Relaxed structures: ScTiPt2

In ScTiPt2, every Pt atom was replaced by Cu, Ag or Au. Each began in the structure of ScTiPt2, and the atoms and the lattice relaxed within its symmetry.

ScTiPt2 (Pmma), relaxed in HSE06:
{"group": "Pmma", "cell": {"a": 6.817, "b": 2.909, "c": 6.704}, "sites": [["Pt", "4j", 0.0364, 0.5, 0.7182], ["Sc", "2e", 0.25, 0, 0.0037], ["Ti", "2e", 0.25, 0, 0.4589]]}

ScTiCu2 (Pmma), spin-polarized, relaxed in HSE06 (doubtful):
{"group": "Pmma", "cell": {"a": 6.487, "b": 3.041, "c": 6.449}, "sites": [["Cu", "4j", 0.0254, 0.5, 0.7241], ["Sc", "2e", 0.25, 0, 0.0021], ["Ti", "2e", 0.25, 0, 0.4804]]}

ScTiAg2 (Pmma), spin-polarized, unstable to distortion according to a learned potential, relaxed in HSE06 (doubtful):
{"group": "Pmma", "cell": {"a": 6.834, "b": 3.344, "c": 6.67}, "sites": [["Ag", "4j", 0.0078, 0.5, 0.7467], ["Sc", "2e", 0.25, 0, 0.0063], ["Ti", "2e", 0.25, 0, 0.4944]]}

ScTiAg2 (Pmma), held on the lattice of ScTiPt2, relaxed in PBEsol:
{"group": "Pmma", "cell": {"a": 6.806, "b": 2.852, "c": 6.666}, "sites": [["Ag", "4j", 0.0396, 0.5, 0.7305], ["Sc", "2e", 0.25, 0, 0.0239], ["Ti", "2e", 0.25, 0, 0.4571]]}

ScTiAg2 (Pmma), held on the lattice of ScTiPt2, relaxed in HSE06:
{"group": "Pmma", "cell": {"a": 6.818, "b": 2.909, "c": 6.703}, "sites": [["Ag", "4j", 0.0371, 0.5, 0.731], ["Sc", "2e", 0.25, 0, 0.0212], ["Ti", "2e", 0.25, 0, 0.4617]]}
